Crystal record: Co2InAsO6 (R3)

The starting structure is that of InSbNi2O6 (R3), with Ni replaced by Co, and Sb replaced by As.

VASP relaxed the atoms and the lattice in PBE+U, with PBE PAW potentials (O, Co, As, In_d), a 520 eV cutoff, Gaussian smearing of 0.05 eV, U = 3.32 eV on Co d and 5×5×5 k-points along the computed cell's own vectors. r2SCAN was run once at that geometry, with no U, from the same starting spins. The spins are collinear and spin–orbit coupling is left out, so no moment has an orbital part. An atom's moment is the part within a sphere round it, so the atoms' moments needn't add up to the cell's. In a test, such moments on V to Ni lay typically 0.2 to 0.4 μB from measured ordered moments. In a test, a search of spin orders like the one below ended with antiparallel spins for three in four known antiferromagnets, and with parallel ones for seven in eight ferromagnets.

Computing times, on virtual CPUs of a shared Intel Xeon server
Method | k-points | Work | Runs | Total CPU time
PBE+U (VASP) | 5×5×5 | 1 cell of 10 atoms, relaxed | 21 | 3.9 h
r2SCAN (VASP) | 5×5×5 | 1 cell of 10 atoms, fixed geometry | 1 | 32 min
A total includes any relaxation, mostly from another method's geometry, and further runs for band edges, spin states, other properties or references, whose cells and meshes can differ.

The PBE+U formation energy is against the pure elements, each relaxed by the same method but with no U on Co. It includes the fitted corrections of Wang et al. (2021) that the Materials Project uses: −0.687 eV for each O and −1.638 eV for each Co. In a test on known compounds, such values lay typically 0.05 eV per atom from measured enthalpies, and over 0.18 in one case of ten. It doesn't show whether the crystal is stable against other compounds.

The crystal is trigonal, R3 (No. 146, hexagonal axes), with a = 5.225 Å, c = 13.860 Å. These and the sites are of the conventional cell, and the computed one has 10 atoms.

Element | Site | Position | Spin moment in PBE+U (μB) | Spin moment in r2SCAN (μB)
O | 9b | 0.3425, 0.0348, 0.0947 | 0.00 | 0.00
O | 9b | 0.0499, 0.6613, 0.2727 | 0.00 | 0.02
Co | 3a | 0, 0, 0.9945 | 2.69 | 2.64
Co | 3a | 0, 0, 0.4858 | −2.69 | −2.64
As | 3a | 0, 0, 0.6952 | 0.00 | −0.01
In | 3a | 0, 0, 0.2073 | 0.00 | 0.00

Property | Method and value
Net spin moment of the 10-atom cell | PBE+U gives 0.00 μB, r2SCAN gives 0.02 μB
Formation energy | PBE+U gives −1.596 eV/atom
Volume | PBE+U gives 10.92 Å³ per atom

In PBE+U the state given has antiparallel spins that cancel, and a gap at the computed k-points. Its spins started with sizes of 4 μB on Co. The crystal was first relaxed from a start with parallel spins, and two other patterns of signs were then tried at that geometry. The lower lay 34 meV per atom of Co below the first state, so it was relaxed in its turn and was taken further. The first had parallel spins, with a net moment of 6.02 μB for this cell. An order that wasn't tried may lie lower. While the symmetry was kept, the lowest of these states had partly filled d levels and no gap. So it was relaxed again with no symmetry, which lets the d orbitals fill otherwise. That lowered it by 76 meV per atom, and gave the structure and values here. The orders weren't compared again. Any distortions of under 0.02 Å were then averaged out.